Hexagonal Zr5CoGa3 from first principles

The starting structure is that of Zr5GaSn3 (P63/mcm), with Ga replaced by Co, and Sn replaced by Ga.

Method
VASP relaxed the atoms and the lattice in PBE, with PBE PAW potentials (Co, Ga_d, Zr_sv), a 520 eV cutoff, Gaussian smearing of 0.1 eV and 4×4×5 k-points along the computed cell's own vectors. The spins are collinear and spin–orbit coupling is left out, so no moment has an orbital part. An atom's moment is the part within a sphere round it, so the atoms' moments needn't add up to the cell's.

Computing times, on virtual CPUs of a shared Intel Xeon server
Method | k-points | Work | Runs | Total CPU time
PBE (VASP) | 4×4×5 | 1 cell of 18 atoms, relaxed | 5 | 2.1 h
A total includes any relaxation, mostly from another method's geometry, and further runs for band edges, spin states, other properties or references, whose cells and meshes can differ.

The PBE formation energy is against the pure elements, each relaxed by the same method, and has no fitted corrections. In a test on known compounds, such values lay typically 0.05 eV per atom from measured enthalpies, and over 0.18 in one case of ten. It doesn't show whether the crystal is stable against other compounds.

Structure
The crystal is hexagonal (P63/mcm). Its 18-atom cell in extended XYZ format, in Å:
18
Lattice="8.3957 0 0 -4.1979 7.2709 0 0 0 5.6455" pbc="T T T"
Co 0 0 0
Co 0 0 2.823
Ga 5.113 0 1.411
Ga 3.283 0 4.234
Ga 1.642 2.843 1.411
Ga -2.556 4.428 1.411
Ga -1.642 2.843 4.234
Ga 2.556 4.428 4.234
Zr -1.075 1.862 1.411
Zr 6.245 0 4.234
Zr 3.123 5.409 1.411
Zr 4.198 2.424 2.823
Zr -3.123 5.409 4.234
Zr 1.075 1.862 4.234
Zr 0 4.847 0
Zr 4.198 2.424 0
Zr 0 4.847 2.823
Zr 2.151 0 1.411

Spin moments in μB, in the same order of atoms:
PBE: 0.00 0.00 0.00 0.00 0.00 0.00 0.00 0.00 0.00 0.00 0.00 0.00 0.00 0.00 0.00 0.00 0.00 0.00

Results
Property | Method and value
Net spin moment of the 18-atom cell | PBE gives 0.00 μB
Formation energy | PBE gives −0.468 eV/atom
Volume | PBE gives 19.15 Å³ per atom

In PBE the state given has no atom with a moment of 0.1 μB or more, and no gap or one of under 0.1 eV. Its spins started with sizes of 2.5 μB on Co. The crystal was first relaxed from a start with parallel spins, and one other pattern of signs was then tried at that geometry. That ended with much the same moments as the first. An order that wasn't tried may lie lower. The relaxation kept the symmetry of the atoms and their starting spins. Any distortions of under 0.02 Å were then averaged out.